Relaxed structures: Ca3Sn2O7

In Ca3Sn2O7, one O atom in 14 (next to 2 Ca and 2 Sn) was replaced by N or S. All runs used one cell of 24 atoms, in which the atoms and the lattice relaxed.

Ca3Sn2O7 (Cmc21), relaxed in HSE06 (VASP):
{"group": "Cmc2_1", "cell": {"a": 19.676, "b": 5.568, "c": 5.722}, "sites": [["Ca", "4a", 0, 0.2368, 0.0017], ["Ca", "8b", 0.1915, 0.241, 0.8917], ["O", "4a", 0, 0.3524, 0.4102], ["O", "8b", 0.0786, 0.0514, 0.7475], ["O", "8b", 0.1209, 0.4489, 0.151], ["O", "8b", 0.2, 0.1607, 0.4847], ["Sn", "8b", 0.1003, 0.2512, 0.4479]]}

Ca3Sn2O7 (Cmc21), relaxed in PBEsol (Quantum ESPRESSO):
{"group": "Cmc2_1", "cell": {"a": 19.582, "b": 5.556, "c": 5.731}, "sites": [["Ca", "4a", 0, 0.2348, 0.005], ["Ca", "8b", 0.192, 0.2415, 0.8886], ["O", "4a", 0, 0.3596, 0.4055], ["O", "8b", 0.0775, 0.054, 0.7497], ["O", "8b", 0.123, 0.4472, 0.15], ["O", "8b", 0.2009, 0.1557, 0.4873], ["Sn", "8b", 0.1006, 0.2512, 0.448]]}

Ca3Sn2O7 (Cmc21), relaxed in r2SCAN (VASP):
{"group": "Cmc2_1", "cell": {"a": 19.719, "b": 5.573, "c": 5.733}, "sites": [["Ca", "4a", 0, 0.2363, 0.0032], ["Ca", "8b", 0.1915, 0.242, 0.8912], ["O", "4a", 0, 0.3534, 0.4102], ["O", "8b", 0.0784, 0.0518, 0.7478], ["O", "8b", 0.1209, 0.4485, 0.1509], ["O", "8b", 0.2002, 0.1608, 0.4842], ["Sn", "8b", 0.1002, 0.2512, 0.4481]]}

N substituting for O (next to 2 Ca and 2 Sn) in Ca3Sn2O7 (Cmc21), 1 in 14, spin-polarized, relaxed in HSE06 (VASP):
24
Lattice="0 5.5872 -0.0093 0 0.0096 -5.7505 -9.8633 -2.7936 0.0046" pbc="T T T"
O -3.949 -0.878 -5.67
Ca 0 1.279 -5.739
O -5.914 1.916 -5.675
Sn -1.991 4.176 -5.45
Sn -7.872 1.383 -5.445
O 0 3.599 -5.238
Ca -6.073 -1.442 -5.118
Ca -3.79 1.351 -5.123
O -1.546 0.274 -4.285
O -8.317 3.068 -4.29
O -7.394 0.271 -3.774
O -2.469 3.064 -3.778
Ca 0 4.41 -2.912
O -3.955 0.883 -2.785
O -5.908 3.677 -2.79
Sn -7.847 -1.376 -2.564
Sn -2.017 1.417 -2.568
N 0 2.031 -2.482
Ca -6.084 1.454 -2.242
Ca -3.78 4.247 -2.247
O -1.564 -0.281 -1.394
O -8.299 2.513 -1.399
O -7.467 -0.289 -0.857
O -2.396 2.505 -0.862

N substituting for O (next to 2 Ca and 2 Sn) in Ca3Sn2O7 (Cmc21), 1 in 14, spin-polarized, relaxed in PBEsol (Quantum ESPRESSO):
24
Lattice="0 5.5837 -0.0029 0 0.003 -5.7552 -9.8043 -2.7919 0.0015" pbc="T T T"
O -3.945 -0.86 -5.69
O -5.86 1.932 -5.691
Sn -7.819 1.374 -5.448
Sn -1.986 4.166 -5.45
O 0 3.545 -5.203
Ca -6.03 -1.451 -5.108
Ca -3.775 1.341 -5.109
O -1.521 0.282 -4.304
O -8.284 3.074 -4.306
O -7.303 0.275 -3.771
O -2.501 3.067 -3.772
Ca 0 4.42 -2.923
O -3.945 0.856 -2.798
O -5.86 3.648 -2.8
Sn -7.802 -1.376 -2.569
Sn -2.002 1.416 -2.571
N 0 2.075 -2.466
Ca -6.038 1.451 -2.226
Ca -3.766 4.243 -2.228
O -1.534 -0.297 -1.405
O -8.271 2.495 -1.407
O -7.386 -0.3 -0.85
O -2.418 2.492 -0.852
Ca 0 1.26 -0.009

N substituting for O (next to 2 Ca and 2 Sn) in Ca3Sn2O7 (Cmc21), 1 in 14, spin-polarized, relaxed in r2SCAN (VASP):
24
Lattice="0 5.5928 -0.008 0 0.0083 -5.7606 -9.8832 -2.7964 0.004" pbc="T T T"
O -3.962 -0.881 -5.676
O -5.921 1.915 -5.68
Sn -7.889 1.383 -5.455
Sn -1.994 4.18 -5.459
O 0 3.595 -5.243
Ca -6.087 -1.441 -5.124
Ca -3.797 1.355 -5.128
O -1.547 0.279 -4.298
O -8.336 3.076 -4.302
O -7.409 0.273 -3.778
O -2.474 3.07 -3.782
Ca 0 4.414 -2.924
O -3.967 0.885 -2.786
O -5.916 3.681 -2.79
Sn -7.866 -1.379 -2.57
Sn -2.018 1.418 -2.574
N 0 2.038 -2.483
Ca -6.096 1.449 -2.242
Ca -3.787 4.246 -2.246
O -1.565 -0.287 -1.4
O -8.318 2.51 -1.404
O -7.483 -0.293 -0.857
O -2.4 2.504 -0.861
Ca 0 1.272 -0.003

S substituting for O (next to 2 Ca and 2 Sn) in Ca3Sn2O7 (Cmc21), 1 in 14, relaxed in HSE06 (VASP):
24
Lattice="0 5.6511 -0.0045 0 0.0046 -5.7131 -10.2001 -2.8256 0.0022" pbc="T T T"
O -4.071 -0.884 -5.636
O -6.129 1.941 -5.638
Sn -8.1 1.386 -5.421
Ca 0 1.413 -5.4
Sn -2.101 4.211 -5.423
O 0 3.757 -5.179
Ca -6.204 -1.475 -5.119
Ca -3.996 1.351 -5.121
O -1.68 0.24 -4.244
O -8.52 3.065 -4.246
O -7.549 0.181 -3.817
O -2.651 3.006 -3.819
Ca 0 4.75 -2.899
O -4.181 0.821 -2.789
O -6.019 3.646 -2.792
Sn -7.913 -1.447 -2.532
Sn -2.287 1.379 -2.534
S 0 2.146 -2.357
Ca -6.295 1.421 -2.247
Ca -3.905 4.246 -2.249
O -1.73 -0.319 -1.426
O -8.47 2.506 -1.429
O -7.551 -0.271 -0.892
O -2.65 2.555 -0.894

S substituting for O (next to 2 Ca and 2 Sn) in Ca3Sn2O7 (Cmc21), 1 in 14, relaxed in PBEsol (Quantum ESPRESSO):
24
Lattice="0 5.6445 -0.0067 0 0.0068 -5.7186 -10.1502 -2.8223 0.0034" pbc="T T T"
O -4.065 -0.856 -5.655
O -6.085 1.966 -5.659
Sn -8.055 1.387 -5.426
Ca 0 1.41 -5.414
Sn -2.095 4.209 -5.43
O 0 3.726 -5.154
Ca -6.162 -1.47 -5.108
Ca -3.989 1.353 -5.111
O -1.652 0.26 -4.262
O -8.499 3.083 -4.265
O -7.47 0.191 -3.815
O -2.68 3.013 -3.818
Ca 0 4.755 -2.924
O -4.178 0.795 -2.81
O -5.972 3.617 -2.813
Sn -7.867 -1.446 -2.532
Sn -2.283 1.377 -2.535
S 0 2.173 -2.33
Ca -6.257 1.419 -2.235
Ca -3.893 4.241 -2.238
O -1.704 -0.339 -1.446
O -8.447 2.483 -1.449
O -7.47 -0.278 -0.884
O -2.68 2.544 -0.887

S substituting for O (next to 2 Ca and 2 Sn) in Ca3Sn2O7 (Cmc21), 1 in 14, relaxed in r2SCAN (VASP):
24
Lattice="0 5.6588 -0.0064 0 0.0066 -5.7233 -10.2219 -2.8294 0.0032" pbc="T T T"
O -4.084 -0.886 -5.643
O -6.138 1.943 -5.646
Sn -8.118 1.388 -5.43
Ca 0 1.407 -5.432
Sn -2.104 4.217 -5.433
O 0 3.762 -5.188
Ca -6.218 -1.475 -5.125
Ca -4.004 1.355 -5.128
O -1.686 0.247 -4.255
O -8.536 3.076 -4.258
O -7.559 0.186 -3.819
O -2.663 3.015 -3.823
Ca 0 4.761 -2.914
O -4.195 0.824 -2.79
O -6.027 3.653 -2.793
Sn -7.931 -1.447 -2.536
Sn -2.291 1.383 -2.54
S 0 2.154 -2.374
Ca -3.913 4.252 -2.251
Ca -6.309 1.422 -2.248
O -1.727 -0.32 -1.428
O -8.495 2.51 -1.431
O -7.567 -0.274 -0.888
O -2.655 2.556 -0.892
